Relaxed structures: KSr2InBr6

In KSr2InBr6, every Sr atom was replaced by Ca or Ba. Each began in the structure of KSr2InBr6, and the atoms and the lattice relaxed within its symmetry.

KSr2InBr6 (R3), relaxed in rMS-RPBEl (VASP):
{"group": "R3", "cell": {"a": 8.294, "c": 21.468}, "sites": [["Br", "9b", 0.0683, 0.7191, 0.7839], ["Br", "9b", 0.0708, 0.3539, 0.2821], ["In", "3a", 0, 0, 0.5063], ["K", "3a", 0, 0, 0.9986], ["Sr", "3a", 0, 0, 0.2081], ["Sr", "3a", 0, 0, 0.7105]]}

KSr2InBr6 (R3), relaxed in r2SCAN+SOC (our DFT code):
{"group": "R3", "cell": {"a": 8.106, "c": 20.511}, "sites": [["Br", "9b", 0.0633, 0.3571, 0.2819], ["Br", "9b", 0.0684, 0.7163, 0.7842], ["In", "3a", 0, 0, 0.5008], ["K", "3a", 0, 0, 0.9996], ["Sr", "3a", 0, 0, 0.2115], ["Sr", "3a", 0, 0, 0.7112]]}

KSr2InBr6 (R3), relaxed in B1WC (VASP):
{"group": "R3", "cell": {"a": 8.018, "c": 20.381}, "sites": [["Br", "9b", 0.066, 0.3594, 0.2814], ["Br", "9b", 0.0663, 0.7123, 0.7839], ["In", "3a", 0, 0, 0.5029], ["K", "3a", 0, 0, 0.9995], ["Sr", "3a", 0, 0, 0.2112], ["Sr", "3a", 0, 0, 0.7119]]}

KCa2InBr6 (R3), relaxed in PBEsol (our DFT code):
{"group": "R3", "cell": {"a": 7.776, "c": 19.366}, "sites": [["Br", "9b", 0.0801, 0.7365, 0.7868], ["Br", "9b", 0.0808, 0.3481, 0.2847], ["Ca", "3a", 0, 0, 0.2093], ["Ca", "3a", 0, 0, 0.7104], ["In", "3a", 0, 0, 0.4963], ["K", "3a", 0, 0, 0.9908]]}

KCa2InBr6 (R3), relaxed in rMS-RPBEl (VASP):
{"group": "R3", "cell": {"a": 8.073, "c": 20.399}, "sites": [["Br", "9b", 0.0842, 0.7425, 0.7867], ["Br", "9b", 0.0873, 0.3465, 0.2846], ["Ca", "3a", 0, 0, 0.2076], ["Ca", "3a", 0, 0, 0.7098], ["In", "3a", 0, 0, 0.5002], ["K", "3a", 0, 0, 0.9899]]}

KCa2InBr6 (R3), relaxed in r2SCAN+SOC (our DFT code):
{"group": "R3", "cell": {"a": 7.876, "c": 19.523}, "sites": [["Br", "9b", 0.0091, 0.5918, 0.5459], ["Br", "9b", 0.0136, 0.4146, 0.048], ["Ca", "3a", 0, 0, 0.2898], ["Ca", "3a", 0, 0, 0.7903], ["In", "3a", 0, 0, 0.5066], ["K", "3a", 0, 0, 0.0101]]}

KCa2InBr6 (R3), relaxed in B1WC (VASP):
{"group": "R3", "cell": {"a": 7.793, "c": 19.418}, "sites": [["Br", "9b", 0.0815, 0.7378, 0.787], ["Br", "9b", 0.0823, 0.3489, 0.2846], ["Ca", "3a", 0, 0, 0.2095], ["Ca", "3a", 0, 0, 0.7106], ["In", "3a", 0, 0, 0.4961], ["K", "3a", 0, 0, 0.9906]]}

KCa2InBr6 (R3), relaxed in HSE06 (VASP):
{"group": "R3", "cell": {"a": 7.899, "c": 19.829}, "sites": [["Br", "9b", 0.0095, 0.5918, 0.5465], ["Br", "9b", 0.0131, 0.4148, 0.0482], ["Ca", "3a", 0, 0, 0.2902], ["Ca", "3a", 0, 0, 0.7909], ["In", "3a", 0, 0, 0.5049], ["K", "3a", 0, 0, 0.0086]]}

KBa2InBr6 (R3), relaxed in r2SCAN (our DFT code):
{"group": "R3", "cell": {"a": 8.354, "c": 21.185}, "sites": [["Ba", "3a", 0, 0, 0.285], ["Ba", "3a", 0, 0, 0.784], ["Br", "9b", 0.0092, 0.2945, 0.3879], ["Br", "9b", 0.0204, 0.7212, 0.8855], ["In", "3a", 0, 0, 0.4945], ["K", "3a", 0, 0, 0.9951]]}

KBa2InBr6 (R3), relaxed in rMS-RPBEl (VASP):
{"group": "R3", "cell": {"a": 8.512, "c": 22.356}, "sites": [["Ba", "3a", 0, 0, 0.2875], ["Ba", "3a", 0, 0, 0.7897], ["Br", "9b", 0.0257, 0.3026, 0.3868], ["Br", "9b", 0.0263, 0.6383, 0.5518], ["In", "3a", 0, 0, 0.4896], ["K", "3a", 0, 0, 0.9958]]}

KBa2InBr6 (R3), relaxed in r2SCAN+SOC (our DFT code):
{"group": "R3", "cell": {"a": 8.354, "c": 21.18}, "sites": [["Ba", "3a", 0, 0, 0.216], ["Ba", "3a", 0, 0, 0.7151], ["Br", "9b", 0.048, 0.3722, 0.2788], ["Br", "9b", 0.0545, 0.6871, 0.7812], ["In", "3a", 0, 0, 0.5055], ["K", "3a", 0, 0, 0.0049]]}

KBa2InBr6 (R3), relaxed in B1WC (VASP):
{"group": "R3", "cell": {"a": 8.247, "c": 21.023}, "sites": [["Ba", "3a", 0, 0, 0.2152], ["Ba", "3a", 0, 0, 0.7155], ["Br", "9b", 0.0528, 0.3738, 0.2786], ["Br", "9b", 0.054, 0.6857, 0.7812], ["In", "3a", 0, 0, 0.5068], ["K", "3a", 0, 0, 0.0043]]}

KCa2InBr6 (R3), held on the lattice of KSr2InBr6, relaxed in r2SCAN (our DFT code):
{"group": "R3", "cell": {"a": 8.106, "c": 20.507}, "sites": [["Br", "9b", 0.0095, 0.5769, 0.5478], ["Br", "9b", 0.0157, 0.4291, 0.0503], ["Ca", "3a", 0, 0, 0.2898], ["Ca", "3a", 0, 0, 0.7938], ["In", "3a", 0, 0, 0.4956], ["K", "3a", 0, 0, 0.0053]]}

KCa2InBr6 (R3), held on the lattice of KSr2InBr6, relaxed in PBEsol (our DFT code):
{"group": "R3", "cell": {"a": 7.997, "c": 20.307}, "sites": [["Br", "9b", 0.0916, 0.7479, 0.7854], ["Br", "9b", 0.0936, 0.3497, 0.2829], ["Ca", "3a", 0, 0, 0.2061], ["Ca", "3a", 0, 0, 0.7101], ["In", "3a", 0, 0, 0.505], ["K", "3a", 0, 0, 0.9953]]}

KCa2InBr6 (R3), held on the lattice of KSr2InBr6, relaxed in rMS-RPBEl (VASP):
{"group": "R3", "cell": {"a": 8.295, "c": 21.475}, "sites": [["Br", "9b", 0.105, 0.3483, 0.2822], ["Br", "9b", 0.1068, 0.7644, 0.7844], ["Ca", "3a", 0, 0, 0.2038], ["Ca", "3a", 0, 0, 0.7105], ["In", "3a", 0, 0, 0.5116], ["K", "3a", 0, 0, 0.9957]]}

KCa2InBr6 (R3), held on the lattice of KSr2InBr6, relaxed in r2SCAN+SOC (our DFT code):
{"group": "R3", "cell": {"a": 8.105, "c": 20.51}, "sites": [["Br", "9b", 0.0958, 0.349, 0.283], ["Br", "9b", 0.0993, 0.7564, 0.7855], ["Ca", "3a", 0, 0, 0.2062], ["Ca", "3a", 0, 0, 0.7102], ["In", "3a", 0, 0, 0.5046], ["K", "3a", 0, 0, 0.9947]]}

KCa2InBr6 (R3), held on the lattice of KSr2InBr6, relaxed in B1WC (VASP):
{"group": "R3", "cell": {"a": 8.018, "c": 20.38}, "sites": [["Br", "9b", 0.0942, 0.7504, 0.7854], ["Br", "9b", 0.0964, 0.3505, 0.2826], ["Ca", "3a", 0, 0, 0.206], ["Ca", "3a", 0, 0, 0.7103], ["In", "3a", 0, 0, 0.5056], ["K", "3a", 0, 0, 0.9954]]}

KCa2InBr6 (R3), held on the lattice of KSr2InBr6, relaxed in HSE06 (VASP):
{"group": "R3", "cell": {"a": 8.119, "c": 20.816}, "sites": [["Br", "9b", 0.0099, 0.5773, 0.5484], ["Br", "9b", 0.0149, 0.4289, 0.0504], ["Ca", "3a", 0, 0, 0.2902], ["Ca", "3a", 0, 0, 0.7943], ["In", "3a", 0, 0, 0.4944], ["K", "3a", 0, 0, 0.0035]]}
